Orthorhombic KNa2MnO3 from first principles

The starting structure is that of KNa2GaO3 (Pnma), with Ga replaced by Mn.

VASP relaxed the atoms and the lattice in PBE+U, with PBE PAW potentials (O, Na_pv, K_sv, Mn_pv), a 520 eV cutoff, Gaussian smearing of 0.05 eV, U = 3.9 eV on Mn d and 4×4×2 k-points along the computed cell's own vectors. r2SCAN was run once at that geometry, with no U, from the same starting spins. The spins are collinear and spin–orbit coupling is left out, so no moment has an orbital part. An atom's moment is the part within a sphere round it, so the atoms' moments needn't add up to the cell's. In a test, such moments on V to Ni lay typically 0.2 to 0.4 μB from measured ordered moments. In a test, a search of spin orders like the one below ended with antiparallel spins for three in four known antiferromagnets, and with parallel ones for seven in eight ferromagnets.

Computing times, on virtual CPUs of a shared Intel Xeon server
Method | k-points | Work | Runs | Total CPU time
PBE+U (VASP) | 4×4×2 | 1 cell of 28 atoms, relaxed | 4 | 2.6 h
r2SCAN (VASP) | 4×4×2 | 1 cell of 28 atoms, fixed geometry | 1 | 76 min
A total includes any relaxation, mostly from another method's geometry, and further runs for band edges, spin states, other properties or references, whose cells and meshes can differ.

The PBE+U formation energy is against the pure elements, each relaxed by the same method but with no U on Mn. It includes the fitted corrections of Wang et al. (2021) that the Materials Project uses: −0.687 eV for each O and −1.668 eV for each Mn. In a test on known compounds, such values lay typically 0.05 eV per atom from measured enthalpies, and over 0.18 in one case of ten. It doesn't show whether the crystal is stable against other compounds.

The crystal is orthorhombic, Pnma (No. 62), with a = 6.464 Å, b = 6.421 Å, c = 10.420 Å. These and the sites are of the conventional cell, and the computed one has 28 atoms.

Element | Site | Position | Spin moment in PBE+U (μB) | Spin moment in r2SCAN (μB)
O | 4c | 0.2432, 1/4, 0.6855 | −0.02 | 0.05
O | 4a | 0, 0, 0 | −0.06 | 0.00
O | 4c | 0.1805, 1/4, 0.3543 | −0.01 | 0.05
Na | 8d | 0.4787, 0.0127, 0.2707 | 0.00 | 0.00
K | 4c | 0.1660, 3/4, 0.4613 | 0.00 | 0.00
Mn | 4c | 0.1732, 3/4, 0.0122 | 3.89 | 3.66

Net spin moment of the 28-atom cell: PBE+U gives 16.00 μB, r2SCAN gives 16.00 μB
Formation energy: PBE+U gives −1.744 eV/atom
Volume: PBE+U gives 15.45 Å³ per atom

In PBE+U the state given has parallel spins, and a gap at the computed k-points. Its spins started with sizes of 5 μB on Mn. The crystal was first relaxed from a start with parallel spins, and two other patterns of signs were then tried at that geometry. The first state is the one given. The nearest other had antiparallel spins that cancel, and lay 3 meV per atom of Mn above it. So small a difference leaves the true order open. The relaxation kept the symmetry of the atoms and their starting spins. Any distortions of under 0.02 Å were then averaged out.